Relaxed structures: HfSn4Se7Te3

In HfSn4Se7Te3, every Sn atom was replaced by Nb or Pt. Each began in the structure of HfSn4Se7Te3, and the atoms and the lattice relaxed within its symmetry.

HfSn4Se7Te3 (P3m1), relaxed in r2SCAN+rVV10 (VASP):
{"group": "P3m1", "cell": {"a": 3.89, "c": 32.128}, "sites": [["Hf", "1a", 0, 0, 0.1995], ["Se", "1b", "1/3", "2/3", 0.246], ["Se", "1b", "1/3", "2/3", 0.4549], ["Se", "1b", "1/3", "2/3", 0.8511], ["Se", "1c", "2/3", "1/3", 0.153], ["Se", "1c", "2/3", "1/3", 0.5471], ["Se", "1c", "2/3", "1/3", 0.7539], ["Se", "1c", "2/3", "1/3", 0.9444], ["Sn", "1a", 0, 0, 0.4061], ["Sn", "1a", 0, 0, 0.5958], ["Sn", "1a", 0, 0, 0.8027], ["Sn", "1a", 0, 0, 0.9931], ["Te", "1b", "1/3", "2/3", 0.0502], ["Te", "1b", "1/3", "2/3", 0.6533], ["Te", "1c", "2/3", "1/3", 0.3489]]}

HfSn4Se7Te3 (P3m1), relaxed in rev-vdW-DF2 (VASP):
{"group": "P3m1", "cell": {"a": 3.889, "c": 31.866}, "sites": [["Hf", "1a", 0, 0, 0.1997], ["Se", "1b", "1/3", "2/3", 0.2472], ["Se", "1b", "1/3", "2/3", 0.4582], ["Se", "1b", "1/3", "2/3", 0.8527], ["Se", "1c", "2/3", "1/3", 0.1521], ["Se", "1c", "2/3", "1/3", 0.545], ["Se", "1c", "2/3", "1/3", 0.7521], ["Se", "1c", "2/3", "1/3", 0.9413], ["Sn", "1a", 0, 0, 0.408], ["Sn", "1a", 0, 0, 0.5953], ["Sn", "1a", 0, 0, 0.8025], ["Sn", "1a", 0, 0, 0.9913], ["Te", "1b", "1/3", "2/3", 0.0512], ["Te", "1b", "1/3", "2/3", 0.6555], ["Te", "1c", "2/3", "1/3", 0.348]]}

HfNb4Se7Te3 (P3m1), relaxed in rev-vdW-DF2 (VASP):
{"group": "P3m1", "cell": {"a": 3.575, "c": 32.013}, "sites": [["Hf", "1a", 0, 0, 0.1996], ["Nb", "1a", 0, 0, 0.4081], ["Nb", "1a", 0, 0, 0.5962], ["Nb", "1a", 0, 0, 0.8017], ["Nb", "1a", 0, 0, 0.9912], ["Se", "1b", "1/3", "2/3", 0.2513], ["Se", "1b", "1/3", "2/3", 0.4581], ["Se", "1b", "1/3", "2/3", 0.8526], ["Se", "1c", "2/3", "1/3", 0.1479], ["Se", "1c", "2/3", "1/3", 0.5461], ["Se", "1c", "2/3", "1/3", 0.7509], ["Se", "1c", "2/3", "1/3", 0.9413], ["Te", "1b", "1/3", "2/3", 0.0509], ["Te", "1b", "1/3", "2/3", 0.6558], ["Te", "1c", "2/3", "1/3", 0.3484]]}

HfPt4Se7Te3 (P3m1), relaxed in rev-vdW-DF2 (VASP):
{"group": "P3m1", "cell": {"a": 3.85, "c": 26.988}, "sites": [["Hf", "1a", 0, 0, 0.1994], ["Pt", "1a", 0, 0, 0.4219], ["Pt", "1a", 0, 0, 0.6033], ["Pt", "1a", 0, 0, 0.7966], ["Pt", "1a", 0, 0, 0.977], ["Se", "1b", "1/3", "2/3", 0.2565], ["Se", "1b", "1/3", "2/3", 0.4699], ["Se", "1b", "1/3", "2/3", 0.8437], ["Se", "1c", "2/3", "1/3", 0.1422], ["Se", "1c", "2/3", "1/3", 0.555], ["Se", "1c", "2/3", "1/3", 0.7501], ["Se", "1c", "2/3", "1/3", 0.9289], ["Te", "1b", "1/3", "2/3", 0.0307], ["Te", "1b", "1/3", "2/3", 0.6566], ["Te", "1c", "2/3", "1/3", 0.3682]]}

HfPt4Se7Te3 (P3m1), held on the lattice of HfSn4Se7Te3, relaxed in r2SCAN+rVV10 (VASP):
{"group": "P3m1", "cell": {"a": 3.89, "c": 32.129}, "sites": [["Hf", "1a", 0, 0, 0.2303], ["Pt", "1a", 0, 0, 0.0398], ["Pt", "1a", 0, 0, 0.4196], ["Pt", "1a", 0, 0, 0.5726], ["Pt", "1a", 0, 0, 0.7364], ["Se", "1b", "1/3", "2/3", 0.2772], ["Se", "1b", "1/3", "2/3", 0.459], ["Se", "1b", "1/3", "2/3", 0.775], ["Se", "1c", "2/3", "1/3", 0.1838], ["Se", "1c", "2/3", "1/3", 0.533], ["Se", "1c", "2/3", "1/3", 0.6987], ["Se", "1c", "2/3", "1/3", 0.9998], ["Te", "1b", "1/3", "2/3", 0.0828], ["Te", "1b", "1/3", "2/3", 0.6158], ["Te", "1c", "2/3", "1/3", 0.3761]]}

HfPt4Se7Te3 (P3m1), held on the lattice of HfSn4Se7Te3, relaxed in rev-vdW-DF2 (VASP):
{"group": "P3m1", "cell": {"a": 3.889, "c": 31.856}, "sites": [["Hf", "1a", 0, 0, 0.2318], ["Pt", "1a", 0, 0, 0.0435], ["Pt", "1a", 0, 0, 0.4189], ["Pt", "1a", 0, 0, 0.5711], ["Pt", "1a", 0, 0, 0.7332], ["Se", "1b", "1/3", "2/3", 0.2799], ["Se", "1b", "1/3", "2/3", 0.4592], ["Se", "1b", "1/3", "2/3", 0.7727], ["Se", "1c", "2/3", "1/3", 0.0028], ["Se", "1c", "2/3", "1/3", 0.1842], ["Se", "1c", "2/3", "1/3", 0.5307], ["Se", "1c", "2/3", "1/3", 0.6947], ["Te", "1b", "1/3", "2/3", 0.0875], ["Te", "1b", "1/3", "2/3", 0.6154], ["Te", "1c", "2/3", "1/3", 0.3743]]}
